Crystal record: ZrTiSn2Se8 (P2/m)

This crystal was built from ZrTiSn2S8 (P2/m; itself made from SnS2 by substitution) by replacing S by Se.

How was it computed?
We optimised the atoms and lattice with plane-wave PBE+D3(BJ) in GPAW, keeping the symmetry. We then ran r2SCAN (GPAW) on the result.

Computing times, on virtual CPUs of a shared server
Method | k-points | One run
PBE+D3(BJ) (GPAW) | 5×9×3 | 3.2 min on 4 CPUs
r2SCAN (GPAW) | 5×9×3 | 6.1 min on 8 CPUs
One run is the wall time to compute the 12-atom cell from scratch, at fixed geometry with those k-points, plus any analysis of its bands, orbitals and charges, which differs between methods.

The density of states is a broadened average over interpolated bands, and can be 20% or more from the value at the Fermi level itself.

What does the calculation predict?
Formation energy (eV/atom): PBE+D3(BJ) gives −0.738
Volume per atom (Å³): PBE+D3(BJ) gives 24.18
Density of states within 0.4 eV of E_F (states/eV per atom): PBE+D3(BJ) gives 0.30, r2SCAN gives 0.23

It has no band gap in PBE+D3(BJ), and the states at the Fermi level are mainly Se p.

Where are the atoms?
The crystal is monoclinic (P2/m). Its primitive cell in fractional coordinates:
a, b, c = 6.643, 3.702, 11.8 Å; α, β, γ = 90°, 88.78°, 90°
Se 0.3073 0 0.1299
Se 0.1642 0.5 0.3633
Se 0.3236 0 0.6362
Se 0.1558 0.5 0.8723
Se 0.8442 0.5 0.1277
Se 0.6764 0 0.3638
Se 0.8358 0.5 0.6367
Se 0.6927 0 0.8701
Ti 0 0 0
Zr 0 0 0.5
Sn 0.5 0.5 0
Sn 0.5 0.5 0.5